Computed properties of NbZr2C (Cmcm)

NbZr2C was derived from NbV2C (Cmcm) by replacing V by Zr.

The geometry is from r2SCAN (500 eV cutoff) under symmetry constraints. Values from the hybrid HSE06, PBEsol and the machine-learned potential PET-MAD-S 1.6 follow a separate relaxation.

Computing times, on virtual CPUs of a shared AMD EPYC server
Method | k-points | One run
r2SCAN | 12×12×5 | 73 s on 1 CPU
PBEsol | 12×12×5 | 50 s on 1 CPU
r2SCAN+SOC | 12×12×5 | 85 s on 2 CPUs
HSE12s | 10×10×4 | 45 s on 8 CPUs
HSE06 | 10×10×4 | 48 s on 8 CPUs
PET-MAD-S 1.6 | n/a | under 1 s on 1 CPU
One run is the wall time to compute the 8-atom cell from scratch, at fixed geometry with those k-points, plus any analysis of its bands, orbitals and charges, which differs between methods.

The formation energy's elemental references include diamond-cubic C. HSE06 tends to make a metal's bands too wide and its moments too large, so a GGA is often nearer to measurement. The density of states is a broadened average over interpolated bands, and can be 20% or more from the value at the Fermi level itself.

data_NbZr2C
_symmetry_space_group_name_H-M 'Cmcm'
_symmetry_Int_Tables_number 63
_cell_length_a 3.161
_cell_length_b 10.996
_cell_length_c 7.712
_cell_angle_alpha 90
_cell_angle_beta 90
_cell_angle_gamma 90
loop_
_atom_site_label
_atom_site_fract_x
_atom_site_fract_y
_atom_site_fract_z
C1 0 0.2635 0.25
Zr1 0 0.6415 0.0657
Nb1 0 0.0967 0.75

Formation energy (eV/atom): r2SCAN gives −0.248, HSE06 gives −0.231, PBEsol gives −0.223, PET-MAD-S 1.6 gives −0.221
Volume per atom (Å³): r2SCAN gives 16.75, HSE06 gives 16.60, PBEsol gives 16.20, PET-MAD-S 1.6 gives 16.95
Density of states at E_F (states/eV per atom): r2SCAN gives 0.81, HSE06 gives 0.68, PBEsol gives 0.84
Highest phonon at Γ (cm⁻¹): r2SCAN gives 492, HSE06 gives 513, PBEsol gives 508, PET-MAD-S 1.6 gives 490

It has no band gap in r2SCAN, and the states at the Fermi level are mainly Zr d and Nb d. It has none in HSE12s or HSE06 either.

At 0 K, r2SCAN finds no imaginary vibration at the zone centre, though PBEsol finds it unstable against strain.